Computed properties of Mg3CdCu2Te6 (Pm)

Mg3CdCu2Te6 was modelled from Mg3CdZn2O6 (Pm; itself made from ZnO by substitution) by replacing O by Te, then replacing Zn by Cu.

How was it computed?
Structure relaxed by PBE in the program VASP. Relaxed separately: the machine-learned potential SevenNet-l3i5.

Computing times, on virtual CPUs of a shared server
Method | k-points | One run
PBE (VASP) | 4×7×3 | 3.1 min on 4 CPUs
SevenNet-l3i5 | n/a | under 1 s on 1 CPU
One run is the wall time to compute the 12-atom cell from scratch, at fixed geometry with those k-points, plus any analysis of its bands, orbitals and charges, which differs between methods.

The density of states is a broadened average over interpolated bands, and can be 20% or more from the value at the Fermi level itself. The orbitals' densities at the program's own Fermi level add up to more than the PBE density of states. Two such values in three are over 10% too low, and some by half.

Where are the atoms?
The crystal is monoclinic (Pm). Its primitive cell in extended XYZ format, in Å:
12
Lattice="-7.71 0 0.0245 0 -4.4586 0 -0.0356 0 11.0428" pbc="T T T"
Te -5.147 0 0.942
Te -2.603 0 4.85
Te -7.732 0 8.109
Te -1.3 -2.229 0.881
Te -6.387 -2.229 4.849
Te -3.877 -2.229 8.093
Mg -0.038 0 10.9
Mg -5.159 0 3.746
Mg -3.922 -2.229 10.91
Cu -2.594 0 7.455
Cu -6.455 -2.229 7.462
Cd -1.277 -2.229 3.728

What does the calculation predict?
Formation energy (eV/atom): PBE gives −0.455, SevenNet-l3i5 gives −0.482
Volume per atom (Å³): PBE gives 31.63, SevenNet-l3i5 gives 32.00
Bulk modulus (GPa): SevenNet-l3i5 gives 31
Density of states within 0.4 eV of E_F (states/eV per atom): PBE gives 0.48

It has no band gap in PBE, and the states at the Fermi level are mainly Te p and Cu d.

What is known of its stability?
At 0 K, SevenNet-l3i5 finds no imaginary vibration in a supercell of 24 atoms.